Np4AsP3 (Im-3m)

This crystal was derived from NpAs (Pm-3m) by replacing 75% of the As by P in an ordered pattern.

Method
The geometry is from PBEsol (our DFT code, 420 eV cutoff) under symmetry constraints. Single-point runs followed with the hybrid HSE06 (our DFT code).

Computing times, on virtual CPUs of a shared AMD EPYC server
Method | k-points | One run
PBEsol (our DFT code) | 8×8×8 | 77 s on 1 CPU
r2SCAN (our DFT code) | 8×8×8 | 1.8 min on 1 CPU
OFR2 (VASP) | 8×8×8 | not given
HSE06 (our DFT code) | 7×7×7 | 1.8 min on 16 CPUs
One run is the wall time to compute the 8-atom cell from scratch, at fixed geometry with those k-points, plus any analysis of its bands, orbitals and charges, which differs between methods.

A machine-learned potential finds that this structure, once disturbed, distorts and gains at least 22 meV per atom. The formation energy's elemental references include orthorhombic P. In compounds of U, Np and Pu the orbital moment opposes the spin and is usually the larger, so a spin moment doesn't compare with a measured moment. Several 5f metals to which DFT gives moments, such as δ-Pu and UAl2, really have no magnetic order. Spin-orbit coupling is strong in a 5f shell, and a method leaves it out unless its name or settings say otherwise. PBEsol: Without a Hubbard U, the 5f levels lie too near the Fermi level, and PBEsol's volumes for magnetic 5f compounds are typically 4 to 5% below the measured ones. HSE06: A partly filled 5f shell can settle in one of several states, which need not be the lowest, nor the same in every cell. HSE06 tends to make a metal's bands too wide and its moments too large, so a GGA is often nearer to measurement. Bulk Np4AsP3 was computed with parallel spins. At its relaxed geometry under PBEsol, the lower of two antiparallel starts ends about 165 meV per magnetic atom higher, and no other order was tried.

Structure
The crystal is cubic (Im-3m). Its primitive cell in POSCAR format:
Np4AsP3
1.0
3.3541 -3.3541 -3.3541
-3.3541 -3.3541 -3.3541
3.3541 3.3541 -3.3541
P As Np
3 1 4
Direct
0 0 0
0 0.5 0.5
0.5 0 0.5
0.5 0.5 0
0 0.5 0
0 0 0.5
0.5 0.5 0.5
0.5 0 0

Properties
Formation energy (eV/atom): PBEsol gives −0.489
Spin moment per atom (μB): PBEsol gives 1.91, HSE06 gives 1.93
Volume per atom (Å³): PBEsol gives 18.87
Bulk modulus (GPa): PBEsol gives 114

It has no band gap in PBEsol, and the states at the Fermi level are mainly Np f. It has none in HSE06 either. r2SCAN in our DFT code disagrees on the formation energy, giving −1.055 eV/atom. The machine-learned potential MACE-MPA-0 disagrees on the formation energy, giving −0.656 eV/atom.

Stability
At 0 K, PBEsol finds it unstable, with imaginary vibration at the zone centre (down to 50i cm⁻¹).